Relaxed structures: La3CuAl3Si2

One point defect at a time was put into La3CuAl3Si2: Al vacancy; Cu interstitial. The perfect cell has 27 atoms. Its lattice was held, and the atoms relaxed.

La3CuAl3Si2 (P31m), relaxed in r2SCAN+D3(BJ)-ATM:
{"group": "P31m", "cell": {"a": 7.202, "c": 4.377}, "sites": [["Al", "3c", 0, 0.7731, 0.5003], ["Cu", "1a", 0, 0, 0], ["La", "3c", 0, 0.406, 0.9998], ["Si", "2b", "1/3", "2/3", 0.4998]]}

A neutral Al vacancy in La3CuAl3Si2 (P31m), 27-atom cell, relaxed in r2SCAN:
26
Lattice="3.6198 6.2697 -4.3911 3.6198 -6.2697 -4.3911 -7.2396 0 -4.3911" pbc="T T T"
Al -0.74 -1.514 -10.972
Al 1.681 -0.116 -10.972
La -2.114 3.662 -8.907
La -2.245 -3.711 -8.805
La 4.336 0.089 -8.805
La -2.847 0.162 -8.83
La 1.284 2.547 -8.83
Cu -3.5 6.063 -8.834
La 1.507 -2.611 -8.661
Cu 0.109 -0.188 -8.637
Si -0.246 -4.137 -6.559
Si -3.581 -1.85 -6.646
Si 3.706 -1.856 -6.559
Al -0.883 -1.436 -6.553
Al 1.685 0.047 -6.553
Al -0.835 1.447 -6.591
Si -3.62 2.185 -6.577
Si 3.393 2.176 -6.646
Si -0.082 4.227 -6.577
La 1.5 -2.599 -4.389
Cu 0.029 -0.051 -4.44
La -2.933 0.073 -4.339
La 1.403 2.576 -4.339
Al -0.893 -1.534 -2.241
Al 1.775 0.007 -2.241
Al -0.674 1.167 -2.143

A neutral Al vacancy in La3CuAl3Si2 (P31m), 27-atom cell, relaxed in PBEsol:
26
Lattice="3.5694 6.1824 -4.3511 3.5694 -6.1824 -4.3511 -7.1388 0 -4.3511" pbc="T T T"
Al -0.744 -1.494 -10.876
Al 1.665 -0.103 -10.876
La -2.827 0.127 -8.778
La 1.303 2.512 -8.778
La -2.082 3.606 -8.83
Cu -3.473 6.016 -8.781
La -2.166 -3.663 -8.686
La 4.255 0.044 -8.686
La 1.483 -2.568 -8.641
Cu 0.095 -0.164 -8.57
Si -3.492 -1.828 -6.575
Al -0.847 1.467 -6.551
Si 3.329 2.111 -6.575
Si -0.087 -4.086 -6.481
Si 3.582 -1.967 -6.481
Al -0.832 -1.443 -6.488
Al 1.666 -0.001 -6.488
Si -3.569 2.117 -6.537
Si -0.049 4.149 -6.537
Cu 0.013 -0.022 -4.378
La 1.482 -2.566 -4.284
La -2.906 0.066 -4.308
La 1.396 2.55 -4.308
Al -0.883 -1.466 -2.22
Al 1.712 0.032 -2.22
Al -0.769 1.333 -2.112

A neutral Al vacancy in La3CuAl3Si2 (P31m), 27-atom cell, relaxed in r2SCAN+D3(BJ)-ATM:
26
Lattice="3.601 6.2371 -4.3772 3.601 -6.2371 -4.3772 -7.202 0 -4.3772" pbc="T T T"
Al -0.738 -1.507 -10.936
Al 1.674 -0.114 -10.936
La -2.1 3.638 -8.883
La -2.23 -3.691 -8.771
La 4.312 0.086 -8.771
La -2.834 0.162 -8.808
La 1.277 2.535 -8.808
Cu -3.484 6.035 -8.805
La 1.502 -2.601 -8.637
Cu 0.107 -0.186 -8.616
Si -3.557 -1.839 -6.625
Al -0.836 1.449 -6.571
Si -3.599 2.168 -6.557
Si 3.371 2.161 -6.625
Si -0.078 4.201 -6.557
Si -0.23 -4.117 -6.536
Si 3.681 -1.859 -6.536
Al -0.872 -1.432 -6.531
Al 1.676 0.039 -6.531
La 1.496 -2.592 -4.368
Cu 0.028 -0.049 -4.423
La -2.921 0.073 -4.325
La 1.398 2.566 -4.325
Al -0.889 -1.519 -2.235
Al 1.76 0.011 -2.235
Al -0.683 1.183 -2.135

A neutral Cu interstitial in La3CuAl3Si2 (P31m), 27-atom cell, relaxed in r2SCAN:
28
Lattice="3.6198 6.2697 -4.3911 3.6198 -6.2697 -4.3911 -7.2396 0 -4.3911" pbc="T T T"
Al -0.828 -1.45 -10.987
Al -0.828 1.45 -10.987
Al 1.601 0 -10.924
La -2.948 0 -8.863
La -2.095 -3.829 -8.76
Cu -0.024 0 -8.82
Cu 7.011 0 -8.802
La -2.095 3.829 -8.76
La 1.398 -2.588 -8.711
La 1.398 2.588 -8.711
La 4.018 0 -8.336
Si -3.589 -2.138 -6.66
Si -3.589 2.138 -6.66
Si 3.719 -2.309 -6.567
Al -0.955 -1.433 -6.621
Al -0.955 1.433 -6.621
Si 3.719 2.309 -6.567
Si -0.141 -4.396 -6.514
Al 1.331 0 -6.55
Si -0.141 4.396 -6.514
La -2.998 0 -4.561
La 1.504 -2.618 -4.54
La 1.504 2.618 -4.54
Cu -0.036 0 -4.387
Al -0.453 -1.503 -2.287
Al 1.776 0 -2.331
Al -0.453 1.503 -2.287
Cu -2.203 0 -1.95

A neutral Cu interstitial in La3CuAl3Si2 (P31m), 27-atom cell, relaxed in PBEsol:
28
Lattice="3.5694 6.1824 -4.3511 3.5694 -6.1824 -4.3511 -7.1388 0 -4.3511" pbc="T T T"
Al -0.824 -1.44 -10.878
Al -0.824 1.44 -10.878
Al 1.622 0 -10.843
La -2.078 -3.75 -8.698
La -2.892 0 -8.736
Cu 0.003 0 -8.716
Cu 6.945 0 -8.739
La -2.078 3.75 -8.698
La 1.395 -2.544 -8.646
La 1.395 2.544 -8.646
La 4.018 0 -8.326
Si -3.557 -2.131 -6.596
Si -3.557 2.131 -6.596
Si -0.113 -4.254 -6.487
Si 3.614 -2.182 -6.48
Al -0.889 -1.439 -6.546
Al 1.45 0 -6.459
Al -0.889 1.439 -6.546
Si 3.614 2.182 -6.48
Si -0.113 4.254 -6.487
La -2.987 0 -4.575
La 1.467 -2.586 -4.439
Cu -0.054 0 -4.352
La 1.467 2.586 -4.439
Al 1.7 0 -2.299
Al -0.514 -1.54 -2.245
Al -0.514 1.54 -2.245
Cu -2.227 0 -2.028

A neutral Cu interstitial in La3CuAl3Si2 (P31m), 27-atom cell, relaxed in r2SCAN+D3(BJ)-ATM:
28
Lattice="3.601 6.2371 -4.3772 3.601 -6.2371 -4.3772 -7.202 0 -4.3772" pbc="T T T"
Al -0.825 -1.445 -10.951
Al -0.825 1.445 -10.951
Al 1.598 0 -10.892
La -2.932 0 -8.831
Cu -0.019 0 -8.788
Cu 6.983 0 -8.776
La -2.084 -3.804 -8.735
La 1.393 -2.576 -8.683
La 1.393 2.576 -8.683
La -2.084 3.804 -8.735
La 4.005 0 -8.32
Si -3.573 -2.13 -6.639
Al -0.941 -1.43 -6.597
Al -0.941 1.43 -6.597
Si -3.573 2.13 -6.639
Si -0.141 -4.357 -6.497
Si 3.693 -2.285 -6.543
Al 1.345 0 -6.525
Si 3.693 2.285 -6.543
Si -0.141 4.357 -6.497
La -2.99 0 -4.553
La 1.495 -2.606 -4.518
La 1.495 2.606 -4.518
Cu -0.041 0 -4.376
Al -0.459 -1.501 -2.277
Al 1.762 0 -2.325
Al -0.459 1.501 -2.277
Cu -2.203 0 -1.957
